Relaxed structures: SrCa2N2

In SrCa2N2, one N atom in 12 was replaced by Si, P or As. All runs used one cell of 30 atoms, in which the atoms and the lattice relaxed.

Si substituting for N in SrCa2N2 (P-3m1), 1 in 12, spin-polarized, relaxed in r2SCAN:
{"group": "P31m", "cell": {"a": 6.961, "c": 13.95}, "sites": [["Ca", "1a", 0, 0, 0.3655], ["Ca", "1a", 0, 0, 0.8344], ["Ca", "2b", "1/3", "2/3", 0.3089], ["Ca", "2b", "1/3", "2/3", 0.8432], ["Ca", "3c", 0, 0.625, 0.687], ["Ca", "3c", 0, 0.6842, 0.1775], ["N", "1a", 0, 0, 0.1087], ["N", "2b", "1/3", "2/3", 0.1261], ["N", "2b", "1/3", "2/3", 0.6212], ["N", "3c", 0, 0.6563, 0.3577], ["N", "3c", 0, 0.662, 0.8737], ["Si", "1a", 0, 0, 0.603], ["Sr", "3c", 0, 0.3333, 0.0077], ["Sr", "3c", 0, 0.3919, 0.4931]]}

Si substituting for N in SrCa2N2 (P-3m1), 1 in 12, spin-polarized, relaxed in PBEsol:
{"group": "P31m", "cell": {"a": 6.892, "c": 13.913}, "sites": [["Ca", "1a", 0, 0, 0.3668], ["Ca", "1a", 0, 0, 0.8336], ["Ca", "2b", "1/3", "2/3", 0.309], ["Ca", "2b", "1/3", "2/3", 0.844], ["Ca", "3c", 0, 0.6241, 0.6868], ["Ca", "3c", 0, 0.6847, 0.1776], ["N", "1a", 0, 0, 0.1075], ["N", "2b", "1/3", "2/3", 0.126], ["N", "2b", "1/3", "2/3", 0.6196], ["N", "3c", 0, 0.6562, 0.3581], ["N", "3c", 0, 0.6628, 0.8744], ["Si", "1a", 0, 0, 0.6016], ["Sr", "3c", 0, 0.3325, 0.0078], ["Sr", "3c", 0, 0.3937, 0.4931]]}

P substituting for N in SrCa2N2 (P-3m1), 1 in 12, relaxed in r2SCAN:
{"group": "P31m", "cell": {"a": 6.971, "c": 13.72}, "sites": [["Ca", "1a", 0, 0, 0.3635], ["Ca", "1a", 0, 0, 0.8338], ["Ca", "2b", "1/3", "2/3", 0.3119], ["Ca", "2b", "1/3", "2/3", 0.8362], ["Ca", "3c", 0, 0.6374, 0.6841], ["Ca", "3c", 0, 0.6832, 0.1778], ["N", "1a", 0, 0, 0.1104], ["N", "2b", "1/3", "2/3", 0.1266], ["N", "2b", "1/3", "2/3", 0.6251], ["N", "3c", 0, 0.6578, 0.3613], ["N", "3c", 0, 0.6635, 0.8712], ["P", "1a", 0, 0, 0.604], ["Sr", "3c", 0, 0.3359, 0.0059], ["Sr", "3c", 0, 0.3803, 0.496]]}

P substituting for N in SrCa2N2 (P-3m1), 1 in 12, relaxed in PBEsol:
{"group": "P31m", "cell": {"a": 6.904, "c": 13.677}, "sites": [["Ca", "1a", 0, 0, 0.3668], ["Ca", "1a", 0, 0, 0.8343], ["Ca", "2b", "1/3", "2/3", 0.3118], ["Ca", "2b", "1/3", "2/3", 0.8365], ["Ca", "3c", 0, 0.6381, 0.684], ["Ca", "3c", 0, 0.6847, 0.1781], ["N", "1a", 0, 0, 0.1079], ["N", "2b", "1/3", "2/3", 0.1264], ["N", "2b", "1/3", "2/3", 0.6242], ["N", "3c", 0, 0.6578, 0.3615], ["N", "3c", 0, 0.6637, 0.8714], ["P", "1a", 0, 0, 0.6018], ["Sr", "3c", 0, 0.3361, 0.006], ["Sr", "3c", 0, 0.3836, 0.4962]]}

As substituting for N in SrCa2N2 (P-3m1), 1 in 12, relaxed in r2SCAN:
{"group": "P31m", "cell": {"a": 6.979, "c": 13.79}, "sites": [["As", "1a", 0, 0, 0.6039], ["Ca", "1a", 0, 0, 0.3639], ["Ca", "1a", 0, 0, 0.8342], ["Ca", "2b", "1/3", "2/3", 0.3106], ["Ca", "2b", "1/3", "2/3", 0.8394], ["Ca", "3c", 0, 0.6308, 0.6853], ["Ca", "3c", 0, 0.6836, 0.1778], ["N", "1a", 0, 0, 0.1099], ["N", "2b", "1/3", "2/3", 0.1262], ["N", "2b", "1/3", "2/3", 0.6236], ["N", "3c", 0, 0.6575, 0.3593], ["N", "3c", 0, 0.6631, 0.872], ["Sr", "3c", 0, 0.3348, 0.0069], ["Sr", "3c", 0, 0.3861, 0.495]]}

As substituting for N in SrCa2N2 (P-3m1), 1 in 12, relaxed in PBEsol:
{"group": "P31m", "cell": {"a": 6.912, "c": 13.75}, "sites": [["As", "1a", 0, 0, 0.6022], ["Ca", "1a", 0, 0, 0.3666], ["Ca", "1a", 0, 0, 0.834], ["Ca", "2b", "1/3", "2/3", 0.3105], ["Ca", "2b", "1/3", "2/3", 0.8402], ["Ca", "3c", 0, 0.6304, 0.6854], ["Ca", "3c", 0, 0.6847, 0.178], ["N", "1a", 0, 0, 0.1078], ["N", "2b", "1/3", "2/3", 0.1258], ["N", "2b", "1/3", "2/3", 0.6223], ["N", "3c", 0, 0.6575, 0.3595], ["N", "3c", 0, 0.6635, 0.8723], ["Sr", "3c", 0, 0.3345, 0.007], ["Sr", "3c", 0, 0.3893, 0.4952]]}
